Monoclinic CsK2InCl4 from first principles

This crystal was built from RbK2InCl4 (P2/m) by replacing Rb by Cs.

Method
We optimised the atoms and lattice with plane-wave HSE06 in our DFT code, keeping the symmetry. For comparison we relaxed it with r2SCAN (our DFT code) and the machine-learned potential PET-OMAD-S.

Computing times, on virtual CPUs of a shared AMD EPYC server
Method | k-points | One run
HSE06 (our DFT code) | 3×6×3 | 50 s on 2 CPUs
r2SCAN (our DFT code) | 3×6×3 | 47 s on 1 CPU
r2SCAN+rVV10 (our DFT code) | 3×6×3 | 28 s on 1 CPU
TASK (VASP) | 3×6×3 | not given
DD-RSH-CAM (our DFT code) | 2×3×2 | 63 s on 1 CPU
HSE06+BSE (VASP) | 3×5×3 | not given
PET-OMAD-S | n/a | under 1 s on 1 CPU
One run is the wall time to compute the 8-atom cell from scratch, at fixed geometry with those k-points, plus any analysis of its bands, orbitals and charges, which differs between methods. One run of DD-RSH-CAM (our DFT code) leaves out the run for its permittivity. The time of a method with +BSE in its name includes its semilocal bands and screening, but not the run whose gap it borrows.

Structure
Monoclinic, P2/m (No. 10), with a = 7.997 Å, b = 4.621 Å, c = 8.075 Å, β = 109.2°
Cl 2m (0.255, 0, 0.736), 2n (0.267, 1/2, 0.270)
K 1f (0, 1/2, 1/2), 1g (1/2, 0, 1/2)
Cs 1a (0, 0, 0)
In 1e (1/2, 1/2, 0)

Cs has 6 Cl at 3.40 to 3.41 Å; K has 6 Cl at 3.15 to 3.26 Å; In has 6 Cl at 3.30 to 3.31 Å.

Properties
Property | Method and value
Band gap (eV) | HSE06 gives 4.35, r2SCAN gives 3.75
Formation energy (eV/atom) | HSE06 gives −1.760, r2SCAN gives −1.893, PET-OMAD-S gives −1.667
Volume per atom (Å³) | HSE06 gives 35.22, r2SCAN gives 34.33, PET-OMAD-S gives 33.05
Bulk modulus (GPa) | PET-OMAD-S gives 17
Harmonic-mean electron mass (m_e) | r2SCAN gives 0.739
Shear modulus (GPa) | PET-OMAD-S gives 8

In HSE06 the gap is indirect. TASK in the program VASP disagrees on the harmonic-mean electron mass, giving 1.116 m_e. The hybrid DD-RSH-CAM in our DFT code disagrees on the band gap, giving 5.89 eV. Excitons were added by the Bethe-Salpeter equation (HSE06+BSE, in VASP), on PBEsol bands moved rigidly to the gap of HSE06. In tests, such excitons' binding energies lay up to 35% above those of published calculations. The ions are held still. In a polar crystal their screening weakens the real binding, at times severalfold if it is well under 1 eV. The equation's k-mesh and limited bands can put its refractive index 5% off, or 10% near the absorption edge. HSE06's gap is often 1 to 3 eV too narrow in a wide-gap crystal, and about 1 eV in a thin film, which puts the excitons too low by as much, and an index up to 15% too high. In HSE06+BSE, the lowest direct exciton's binding energy is 1.07 eV, the lowest bright exciton's energy is 3.37 eV and the mean refractive index at 589 nm is 1.98. The binding energy counts from the smallest direct gap, and that exciton is bright.

Stability
At 0 K, HSE06 finds a vibration that is very soft or unstable, though PBEsol in the program VASP finds no imaginary vibration at the zone centre.